Relaxed structures: Li2BiSbS4

In Li2BiSbS4, every S atom was replaced by O or Te. Each began in the structure of Li2BiSbS4, and the atoms and the lattice relaxed within its symmetry.

Li2BiSbO4 (Pmma), unstable to distortion according to a learned potential, relaxed in PBE (VASP):
{"group": "Pmma", "cell": {"a": 4.497, "b": 4.326, "c": 11.284}, "sites": [["Bi", "2f", 0.25, 0.5, 0.1241], ["Li", "2e", 0.25, 0, 0.3836], ["Li", "2e", 0.25, 0, 0.8006], ["O", "2e", 0.25, 0, 0.1996], ["O", "2e", 0.25, 0, 0.6058], ["O", "2f", 0.25, 0.5, 0.4318], ["O", "2f", 0.25, 0.5, 0.9225], ["Sb", "2f", 0.25, 0.5, 0.6131]]}

Li2BiSbTe4 (Pmma), unstable to distortion according to a learned potential, relaxed in PBE (VASP):
{"group": "Pmma", "cell": {"a": 6.234, "b": 6.081, "c": 12.507}, "sites": [["Bi", "2f", 0.25, 0.5, 0.1164], ["Li", "2e", 0.25, 0, 0.3752], ["Li", "2e", 0.25, 0, 0.8676], ["Sb", "2f", 0.25, 0.5, 0.6151], ["Te", "2e", 0.25, 0, 0.1264], ["Te", "2e", 0.25, 0, 0.624], ["Te", "2f", 0.25, 0.5, 0.3781], ["Te", "2f", 0.25, 0.5, 0.8695]]}
